Relaxed structures: Na2NiAlF7

Shear strain was applied to Na2NiAlF7 between [100] and [001]. The strain is the decrease of the right angle between them, in hundredths of a radian. Indices refer to the conventional cell of the ordered crystal (Imma). Only the atoms relaxed in the strained cells.

Na2NiAlF7 (Imma), +1.2% shear strain between [100] and [001], spin-polarized, relaxed in PBEsol:
{"group": "C2/m", "cell": {"a": 10.107, "b": 10.032, "c": 7.028, "beta": 133.37}, "sites": [["Al", "4f", 0.25, 0.25, 0.5], ["F", "4i", 0.1214, 0, 0.8706], ["F", "8j", 0.029, 0.3346, 0.2804], ["F", "8j", 0.1846, 0.1374, 0.6238], ["F", "8j", 0.1847, 0.1371, 0.2465], ["Na", "2b", 0, 0.5, 0], ["Na", "2d", 0, 0.5, 0.5], ["Na", "4e", 0.25, 0.25, 0], ["Ni", "2a", 0, 0, 0], ["Ni", "2c", 0, 0, 0.5]]}

Na2NiAlF7 (Imma), +2.4% shear strain between [100] and [001], spin-polarized, relaxed in PBEsol:
{"group": "C2/m", "cell": {"a": 10.046, "b": 10.032, "c": 7.029, "beta": 133.01}, "sites": [["Al", "4f", 0.25, 0.25, 0.5], ["F", "4i", 0.1215, 0, 0.8699], ["F", "8j", 0.0289, 0.3346, 0.2818], ["F", "8j", 0.1845, 0.1376, 0.6243], ["F", "8j", 0.1847, 0.1369, 0.2471], ["Na", "2b", 0, 0.5, 0], ["Na", "2d", 0, 0.5, 0.5], ["Na", "4e", 0.25, 0.25, 0], ["Ni", "2a", 0, 0, 0], ["Ni", "2c", 0, 0, 0.5]]}

Na2NiAlF7 (Imma), +3.6% shear strain between [100] and [001], spin-polarized, relaxed in PBEsol:
{"group": "C2/m", "cell": {"a": 9.985, "b": 10.032, "c": 7.03, "beta": 132.65}, "sites": [["Al", "4f", 0.25, 0.25, 0.5], ["F", "4i", 0.1217, 0.5, 0.8692], ["F", "8j", 0.0289, 0.1655, 0.2832], ["F", "8j", 0.1845, 0.3622, 0.6248], ["F", "8j", 0.1847, 0.3633, 0.2477], ["Na", "2a", 0, 0, 0], ["Na", "2c", 0, 0, 0.5], ["Na", "4e", 0.25, 0.25, 0], ["Ni", "2b", 0, 0.5, 0], ["Ni", "2d", 0, 0.5, 0.5]]}
